Zr2Ti2C3N (R3m)

The starting structure is that of Ti4C3N (R-3m), with half of the Ti replaced by Zr in one ordered arrangement.

r2SCAN: meta-GGA DFT (VASP), gave the structure
PBEsol: plane-wave DFT (VASP), relaxed for itself
PET-OMat-S: machine-learned potential, relaxed for itself

Computing times, on virtual CPUs of a shared AMD EPYC server
Method | k-points | One run
r2SCAN (VASP) | 14×14×14 | 3 min on 6 CPUs
PBEsol (VASP) | 14×14×14 | 2.1 min on 8 CPUs
revTPSS (VASP) | 14×14×14 | 11 min on 2 CPUs
PET-OMat-S | n/a | under 1 s on 1 CPU
One run is the wall time to compute the 8-atom cell from scratch, at fixed geometry with those k-points, plus any analysis of its bands, orbitals and charges, which differs between methods.

The formation energy's elemental references include diamond-cubic C. The density of states is a broadened average over interpolated bands, and can be 20% or more from the value at the Fermi level itself.

Formation energy (eV/atom): r2SCAN gives −1.262, PBEsol gives −1.150, PET-OMat-S gives −1.098
Bulk modulus (GPa): PET-OMat-S gives 228
Density of states within 0.4 eV of E_F (states/eV per atom): r2SCAN gives 0.19, PBEsol gives 0.21

At 0 K, PET-OMat-S finds no imaginary vibration in a supercell of 32 atoms.

The crystal is trigonal (R3m). Its primitive cell in POSCAR format:
Zr2Ti2C3N
1.0
1.5977 2.7673 0
-1.5977 2.7673 0
0 -1.8449 10.3658
C N Ti Zr
3 1 2 2
Direct
0.2515 0.2515 0.7546
0.5054 0.5054 0.5161
0.7483 0.7483 0.245
0.9957 0.9957 0.987
0.8772 0.8772 0.6315
0.6211 0.6211 0.8633
0.128 0.128 0.3839
0.3729 0.3729 0.1186